Relaxed structures: Na2ZnHfO4

The amount of La in Na2ZnHfO4 was varied, by putting it in place of one Hf atom in cells of 48 and 32 atoms. In each cell the atoms and the lattice relaxed.

Na2ZnHfO4 (C2/m), relaxed in r2SCAN+rVV10:
{"group": "C2/m", "cell": {"a": 10.829, "b": 3.137, "c": 5.428, "beta": 98.86}, "sites": [["Hf", "2a", 0, 0, 0], ["Na", "4i", 0.246, 0, 0.7328], ["O", "4i", 0.1015, 0, 0.3597], ["O", "4i", 0.1085, 0.5, 0.8894], ["Zn", "2d", 0, 0.5, 0.5]]}

La substituting for Hf in Na2ZnHfO4 (C2/m), 16.7% La, spin-polarized, relaxed in PBEsol:
{"group": "C2/m", "cell": {"a": 14.335, "b": 9.529, "c": 10.977, "beta": 130.75}, "sites": [["Hf", "2c", 0, 0, 0.5], ["Hf", "4g", 0, 0.3368, 0], ["Hf", "4h", 0, 0.3335, 0.5], ["La", "2a", 0, 0, 0], ["Na", "4i", 0.2474, 0, 0.3809], ["Na", "4i", 0.2482, 0, 0.874], ["Na", "8j", 0.2446, 0.3302, 0.8783], ["Na", "8j", 0.2467, 0.3364, 0.3808], ["O", "4i", 0.101, 0, 0.4222], ["O", "4i", 0.1053, 0, 0.9023], ["O", "4i", 0.107, 0.5, 0.1632], ["O", "4i", 0.1085, 0.5, 0.6608], ["O", "8j", 0.0964, 0.335, 0.4165], ["O", "8j", 0.1006, 0.335, 0.9198], ["O", "8j", 0.1064, 0.1674, 0.6585], ["O", "8j", 0.1137, 0.1876, 0.175], ["Zn", "4i", 0.0013, 0.5, 0.7527], ["Zn", "8j", 0, 0.1683, 0.2505]]}

La substituting for Hf in Na2ZnHfO4 (C2/m), 16.7% La, spin-polarized, relaxed in r2SCAN+rVV10:
{"group": "C2/m", "cell": {"a": 14.252, "b": 9.522, "c": 10.892, "beta": 130.53}, "sites": [["Hf", "2d", 0, 0.5, 0.5], ["Hf", "4g", 0, 0.3365, 0], ["Hf", "4h", 0, 0.1665, 0.5], ["La", "2a", 0, 0, 0], ["Na", "4i", 0.1253, 0.5, 0.8738], ["Na", "4i", 0.1336, 0, 0.3811], ["Na", "8j", 0.1341, 0.1695, 0.879], ["Na", "8j", 0.135, 0.3367, 0.3822], ["O", "4i", 0.0534, 0, 0.6625], ["O", "4i", 0.0575, 0.5, 0.1646], ["O", "4i", 0.1792, 0.5, 0.5775], ["O", "4i", 0.2038, 0, 0.0965], ["O", "8j", 0.0529, 0.3326, 0.6598], ["O", "8j", 0.0627, 0.1881, 0.1773], ["O", "8j", 0.18, 0.165, 0.5826], ["O", "8j", 0.1808, 0.3348, 0.0791], ["Zn", "4i", 0.2485, 0.5, 0.2474], ["Zn", "8j", 0.2493, 0.3319, 0.7498]]}

La substituting for Hf in Na2ZnHfO4 (C2/m), 25% La, spin-polarized, relaxed in PBEsol:
{"group": "P-1", "cell": {"a": 7.299, "b": 7.366, "c": 8.449, "alpha": 75.45, "beta": 64.71, "gamma": 70.31}, "sites": [["Hf", "1h", 0.5, 0.5, 0.5], ["Hf", "2i", 0.2561, 0.7478, 0.2537], ["La", "1a", 0, 0, 0], ["Na", "2i", 0.061, 0.4441, 0.8092], ["Na", "2i", 0.1871, 0.3058, 0.4291], ["Na", "2i", 0.3065, 0.2022, 0.0673], ["Na", "2i", 0.4442, 0.0498, 0.6792], ["O", "2i", 0.0575, 0.164, 0.7131], ["O", "2i", 0.072, 0.7201, 0.8755], ["O", "2i", 0.1921, 0.5954, 0.5105], ["O", "2i", 0.1953, 0.0037, 0.3588], ["O", "2i", 0.3104, 0.4945, 0.1459], ["O", "2i", 0.3424, 0.8809, 0.9965], ["O", "2i", 0.4327, 0.3476, 0.7546], ["O", "2i", 0.4456, 0.7543, 0.6057], ["Zn", "2i", 0.1259, 0.8759, 0.6222], ["Zn", "2i", 0.3774, 0.6238, 0.8748]]}

La substituting for Hf in Na2ZnHfO4 (C2/m), 25% La, spin-polarized, relaxed in r2SCAN+rVV10 (doubtful):
{"group": "P-1", "cell": {"a": 7.263, "b": 7.337, "c": 8.429, "alpha": 75.32, "beta": 64.59, "gamma": 70.7}, "sites": [["Hf", "1h", 0.5, 0.5, 0.5], ["Hf", "2i", 0.2564, 0.7531, 0.2543], ["La", "1a", 0, 0, 0], ["Na", "2i", 0.0606, 0.4422, 0.8099], ["Na", "2i", 0.1872, 0.3074, 0.4273], ["Na", "2i", 0.3043, 0.2043, 0.0672], ["Na", "2i", 0.4442, 0.0481, 0.6784], ["O", "2i", 0.0593, 0.162, 0.7098], ["O", "2i", 0.0721, 0.7147, 0.8793], ["O", "2i", 0.1902, 0.5982, 0.512], ["O", "2i", 0.1988, 0.007, 0.3557], ["O", "2i", 0.3112, 0.4962, 0.1438], ["O", "2i", 0.3452, 0.8815, 0.9944], ["O", "2i", 0.432, 0.3445, 0.7544], ["O", "2i", 0.4495, 0.7514, 0.6093], ["Zn", "2i", 0.1236, 0.8753, 0.623], ["Zn", "2i", 0.3761, 0.6245, 0.8748]]}
